Relaxed structures: CdPb4S3Se2

In CdPb4S3Se2, every Cd atom was replaced by Sn or Hg. Each began in the structure of CdPb4S3Se2, and the atoms and the lattice relaxed within its symmetry.

CdPb4S3Se2 (I4/mmm), unstable to distortion according to a learned potential, relaxed in LAK (VASP):
{"group": "I4/mmm", "cell": {"a": 4.354, "c": 30.254}, "sites": [["Cd", "2a", 0, 0, 0], ["Pb", "4e", 0, 0, 0.1989], ["Pb", "4e", 0, 0, 0.4094], ["S", "2b", 0, 0, 0.5], ["S", "4e", 0, 0, 0.0862], ["Se", "4e", 0, 0, 0.2975]]}

CdPb4S3Se2 (I4/mmm), unstable to distortion according to a learned potential, relaxed in LDA (SIESTA):
{"group": "I4/mmm", "cell": {"a": 4.185, "c": 29.096}, "sites": [["Cd", "2a", 0, 0, 0], ["Pb", "4e", 0, 0, 0.1955], ["Pb", "4e", 0, 0, 0.4058], ["S", "2b", 0, 0, 0.5], ["S", "4e", 0, 0, 0.089], ["Se", "4e", 0, 0, 0.2984]]}

SnPb4S3Se2 (I4/mmm), unstable to distortion according to a learned potential, relaxed in HSE06 (our DFT code):
{"group": "I4/mmm", "cell": {"a": 4.266, "c": 30.083}, "sites": [["Pb", "4e", 0, 0, 0.1973], ["Pb", "4e", 0, 0, 0.4031], ["S", "2b", 0, 0, 0.5], ["S", "4e", 0, 0, 0.0963], ["Se", "4e", 0, 0, 0.3002], ["Sn", "2a", 0, 0, 0]]}

SnPb4S3Se2 (I4/mmm), unstable to distortion according to a learned potential, relaxed in PBEsol (our DFT code):
{"group": "I4/mmm", "cell": {"a": 4.214, "c": 29.733}, "sites": [["Pb", "4e", 0, 0, 0.1968], ["Pb", "4e", 0, 0, 0.4027], ["S", "2b", 0, 0, 0.5], ["S", "4e", 0, 0, 0.0963], ["Se", "4e", 0, 0, 0.2999], ["Sn", "2a", 0, 0, 0]]}

SnPb4S3Se2 (I4/mmm), unstable to distortion according to a learned potential, relaxed in r2SCAN (our DFT code):
{"group": "I4/mmm", "cell": {"a": 4.269, "c": 30.109}, "sites": [["Pb", "4e", 0, 0, 0.1972], ["Pb", "4e", 0, 0, 0.4031], ["S", "2b", 0, 0, 0.5], ["S", "4e", 0, 0, 0.0963], ["Se", "4e", 0, 0, 0.3001], ["Sn", "2a", 0, 0, 0]]}

SnPb4S3Se2 (I4/mmm), unstable to distortion according to a learned potential, relaxed in LDA (SIESTA):
{"group": "I4/mmm", "cell": {"a": 4.202, "c": 29.662}, "sites": [["Pb", "4e", 0, 0, 0.1966], ["Pb", "4e", 0, 0, 0.4026], ["S", "2b", 0, 0, 0.5], ["S", "4e", 0, 0, 0.0965], ["Se", "4e", 0, 0, 0.2997], ["Sn", "2a", 0, 0, 0]]}

HgPb4S3Se2 (I4/mmm), unstable to distortion according to a learned potential, relaxed in HSE06 (our DFT code):
{"group": "I4/mmm", "cell": {"a": 4.307, "c": 29.579}, "sites": [["Hg", "2a", 0, 0, 0], ["Pb", "4e", 0, 0, 0.1993], ["Pb", "4e", 0, 0, 0.4102], ["S", "2b", 0, 0, 0.5], ["S", "4e", 0, 0, 0.0852], ["Se", "4e", 0, 0, 0.2975]]}

HgPb4S3Se2 (I4/mmm), unstable to distortion according to a learned potential, relaxed in PBEsol (our DFT code):
{"group": "I4/mmm", "cell": {"a": 4.23, "c": 29.113}, "sites": [["Hg", "2a", 0, 0, 0], ["Pb", "4e", 0, 0, 0.1968], ["Pb", "4e", 0, 0, 0.4072], ["S", "2b", 0, 0, 0.5], ["S", "4e", 0, 0, 0.0884], ["Se", "4e", 0, 0, 0.2986]]}

HgPb4S3Se2 (I4/mmm), unstable to distortion according to a learned potential, relaxed in r2SCAN (our DFT code):
{"group": "I4/mmm", "cell": {"a": 4.302, "c": 29.533}, "sites": [["Hg", "2a", 0, 0, 0], ["Pb", "4e", 0, 0, 0.1983], ["Pb", "4e", 0, 0, 0.4092], ["S", "2b", 0, 0, 0.5], ["S", "4e", 0, 0, 0.0863], ["Se", "4e", 0, 0, 0.2977]]}

HgPb4S3Se2 (I4/mmm), unstable to distortion according to a learned potential, relaxed in LAK (VASP):
{"group": "I4/mmm", "cell": {"a": 4.411, "c": 30.19}, "sites": [["Hg", "2a", 0, 0, 0], ["Pb", "4e", 0, 0, 0.1997], ["Pb", "4e", 0, 0, 0.4113], ["S", "2b", 0, 0, 0.5], ["S", "4e", 0, 0, 0.0845], ["Se", "4e", 0, 0, 0.297]]}

HgPb4S3Se2 (I4/mmm), unstable to distortion according to a learned potential, relaxed in LDA (SIESTA):
{"group": "I4/mmm", "cell": {"a": 4.193, "c": 29.083}, "sites": [["Hg", "2a", 0, 0, 0], ["Pb", "4e", 0, 0, 0.1956], ["Pb", "4e", 0, 0, 0.4059], ["S", "2b", 0, 0, 0.5], ["S", "4e", 0, 0, 0.0896], ["Se", "4e", 0, 0, 0.2985]]}
